Relaxed structures: TaSi2

In TaSi2, every Ta atom was replaced by V or Hf. Each began in the structure of TaSi2, and the atoms and the lattice relaxed within its symmetry.

TaSi2 (P6422), relaxed in SCAN+rVV10 (VASP):
{"group": "P6_422", "cell": {"a": 4.762, "c": 6.522}, "sites": [["Si", "6i", 0.1587, 0.3173, 0], ["Ta", "3c", 0, 0.5, "1/3"]]}

TaSi2 (P6422), relaxed in optB88-vdW (CP2K):
{"group": "P6_422", "cell": {"a": 4.839, "c": 6.604}, "sites": [["Si", "6i", 0.1593, 0.3186, 0], ["Ta", "3c", 0, 0.5, "1/3"]]}

VSi2 (P6422), relaxed in SCAN+rVV10 (VASP):
{"group": "P6_422", "cell": {"a": 4.531, "c": 6.298}, "sites": [["Si", "6i", 0.1626, 0.3251, 0], ["V", "3c", 0, 0.5, "1/3"]]}

HfSi2 (P6422), relaxed in r2SCAN (our DFT code):
{"group": "P6_422", "cell": {"a": 4.938, "c": 6.823}, "sites": [["Hf", "3c", 0, 0.5, "1/3"], ["Si", "6i", 0.1583, 0.3166, 0]]}

HfSi2 (P6422), relaxed in PBEsol (our DFT code):
{"group": "P6_422", "cell": {"a": 4.907, "c": 6.807}, "sites": [["Hf", "3c", 0, 0.5, "1/3"], ["Si", "6i", 0.1598, 0.3195, 0]]}

HfSi2 (P6422), relaxed in SCAN+rVV10 (VASP):
{"group": "P6_422", "cell": {"a": 4.916, "c": 6.79}, "sites": [["Hf", "3c", 0, 0.5, "1/3"], ["Si", "6i", 0.1592, 0.3184, 0]]}

HfSi2 (P6422), relaxed in optB88-vdW (CP2K):
{"group": "P6_422", "cell": {"a": 4.988, "c": 6.873}, "sites": [["Hf", "3c", 0, 0.5, "1/3"], ["Si", "6i", 0.1597, 0.3193, 0]]}

HfSi2 (P6422), held on the lattice of TaSi2, relaxed in r2SCAN (our DFT code):
{"group": "P6_422", "cell": {"a": 4.78, "c": 6.555}, "sites": [["Hf", "3c", 0, 0.5, "1/3"], ["Si", "6i", 0.1586, 0.3172, 0]]}

HfSi2 (P6422), held on the lattice of TaSi2, relaxed in PBEsol (our DFT code):
{"group": "P6_422", "cell": {"a": 4.763, "c": 6.552}, "sites": [["Hf", "3c", 0, 0.5, "1/3"], ["Si", "6i", 0.1598, 0.3197, 0]]}

HfSi2 (P6422), held on the lattice of TaSi2, relaxed in SCAN+rVV10 (VASP):
{"group": "P6_422", "cell": {"a": 4.762, "c": 6.523}, "sites": [["Hf", "3c", 0, 0.5, "1/3"], ["Si", "6i", 0.1592, 0.3183, 0]]}
